Relaxed structures: NbSiC2

One point defect at a time was put into NbSiC2: C vacancy (next to 1 Nb and 3 Si); Nb vacancy. The perfect cell has 32 atoms. Its lattice was held, and the atoms relaxed.

A neutral C vacancy (next to 1 Nb and 3 Si) in NbSiC2 (P63mc), 32-atom cell, relaxed in LDA (GPAW):
{"group": "P3m1", "cell": {"a": 6.323, "c": 10.968}, "sites": [["C", "1b", "1/3", "2/3", 0.7611], ["C", "1c", "2/3", "1/3", 0.4883], ["C", "1c", "2/3", "1/3", 0.9894], ["C", "3d", 0.1588, 0.3177, 0.9894], ["C", "3d", 0.1652, 0.3305, 0.4788], ["C", "3d", 0.3337, 0.1669, 0.7611], ["C", "3d", 0.502, 0.004, 0.2604], ["Nb", "1a", 0, 0, 0.0956], ["Nb", "1b", "1/3", "2/3", 0.5604], ["Nb", "3d", 0.0047, 0.5024, 0.0672], ["Nb", "3d", 0.3296, 0.1648, 0.5649], ["Si", "1c", "2/3", "1/3", 0.3127], ["Si", "1c", "2/3", "1/3", 0.8113], ["Si", "3d", 0.1662, 0.3324, 0.8131], ["Si", "3d", 0.1666, 0.3331, 0.3024]]}

A neutral Nb vacancy in NbSiC2 (P63mc), 32-atom cell, relaxed in LDA (GPAW):
{"group": "P3m1", "cell": {"a": 6.323, "c": 10.968}, "sites": [["C", "1a", 0, 0, 0.2699], ["C", "1b", "1/3", "2/3", 0.7563], ["C", "1c", "2/3", "1/3", 0.4838], ["C", "1c", "2/3", "1/3", 0.9823], ["C", "3d", 0.0021, 0.5011, 0.2603], ["C", "3d", 0.1647, 0.3294, 0.4879], ["C", "3d", 0.1757, 0.3515, 0.9858], ["C", "3d", 0.3315, 0.1658, 0.7611], ["Nb", "1b", "1/3", "2/3", 0.5651], ["Nb", "3d", 0.0006, 0.5003, 0.0633], ["Nb", "3d", 0.3367, 0.1683, 0.5689], ["Si", "1c", "2/3", "1/3", 0.3076], ["Si", "1c", "2/3", "1/3", 0.8086], ["Si", "3d", 0.1642, 0.3283, 0.3076], ["Si", "3d", 0.1673, 0.3347, 0.8158]]}
